Orthorhombic EuCoSn3 from first principles

The starting structure is that of DyNiGe3 (Cmmm), with Dy replaced by Eu, Ni replaced by Co, and Ge replaced by Sn.

Method
VASP relaxed the atoms and the lattice in PBE+U, with PBE PAW potentials (Co, Sn_d, Eu), a 520 eV cutoff, Gaussian smearing of 0.1 eV, U = 6 eV on Eu f and 6×6×6 k-points along the computed cell's own vectors. The spins are collinear and spin–orbit coupling is left out, so no moment has an orbital part. An atom's moment is the part within a sphere round it, so the atoms' moments needn't add up to the cell's. In a test, a search of spin orders like the one below ended with antiparallel spins for three in four known antiferromagnets, and with parallel ones for seven in eight ferromagnets.

Computing times, on virtual CPUs of a shared Intel Xeon server
Method | k-points | Work | Runs | Total CPU time
PBE+U (VASP) | 6×6×6 | 1 cell of 10 atoms, relaxed | 8 | 32 h
A total includes any relaxation, mostly from another method's geometry, and further runs for band edges, spin states, other properties or references, whose cells and meshes can differ.

The PBE+U formation energy is against the pure elements, each relaxed by the same method, and has no fitted corrections. In a test on known compounds, such values lay typically 0.05 eV per atom from measured enthalpies, and over 0.18 in one case of ten. It doesn't show whether the crystal is stable against other compounds.

Structure
The crystal is orthorhombic (Cmmm). Its 10-atom cell in extended XYZ format, in Å:
10
Lattice="4.6023 0 0 0 0 4.6017 2.3011 -11.9589 0" pbc="T T T"
Co 4.602 -9.377 0
Co 2.301 -2.581 0
Sn 4.602 -6.894 0
Sn 2.301 -5.065 0
Sn 4.602 -10.501 2.301
Sn 2.301 -1.458 2.301
Sn 4.602 -1.471 0
Sn 2.301 -10.488 0
Eu 4.602 -4.067 2.301
Eu 2.301 -7.892 2.301

Spin moments in μB, in the same order of atoms:
PBE+U: 0.07 0.07 −0.01 −0.01 0.00 0.00 0.00 0.00 6.73 6.73

Results
Net spin moment of the 10-atom cell: PBE+U gives 14.39 μB
Formation energy: PBE+U gives −0.321 eV/atom
Volume: PBE+U gives 25.33 Å³ per atom

In PBE+U the state given has parallel spins, and no gap or one of under 0.1 eV. Its spins started with sizes of 2.5 μB on Co and 7 μB on Eu. The crystal was first relaxed from a start with the spin of Eu opposed to those of the 3d metals, and two other patterns of signs were then tried at that geometry. The first state is the one given. The nearest other had antiparallel spins that cancel, and lay 3 meV per atom of Eu above it. So small a difference leaves the true order open. The relaxation kept the symmetry of the atoms and their starting spins. Any distortions of under 0.02 Å were then averaged out.